Trigonal HgPI from first principles

This crystal was modelled from HgPBr (Cm; itself made from AuTe2 by substitution) by replacing Br by I.

The geometry is from PBE+D3(BJ) (VASP, 450 eV cutoff) under symmetry constraints.

Computing times, on virtual CPUs of a shared server
Method | k-points | One run
PBE+D3(BJ) (VASP) | 10×10×7 | 3.4 min on 1 CPU
r2SCAN+D3(BJ) (VASP) | 10×10×7 | 5.8 min on 2 CPUs
One run is the wall time to compute the 3-atom cell from scratch, at fixed geometry with those k-points, plus any analysis of its bands, orbitals and charges, which differs between methods.

A machine-learned potential finds that this structure, once disturbed, distorts and gains at least 56 meV per atom. The formation energy's elemental references include the I2 molecule and orthorhombic P.

data_HgPI
_symmetry_space_group_name_H-M 'R3m'
_symmetry_Int_Tables_number 160
_cell_length_a 4.404
_cell_length_b 4.404
_cell_length_c 16.396
_cell_angle_alpha 90
_cell_angle_beta 90
_cell_angle_gamma 120
loop_
_atom_site_label
_atom_site_fract_x
_atom_site_fract_y
_atom_site_fract_z
P1 0 0 0.0655
I1 0 0 0.2191
Hg1 0 0 0.7154

Hg has 3 P at 2.56 Å.

Formation energy (eV/atom): PBE+D3(BJ) gives −0.009
Volume per atom (Å³): PBE+D3(BJ) gives 30.60

It has no band gap in PBE+D3(BJ).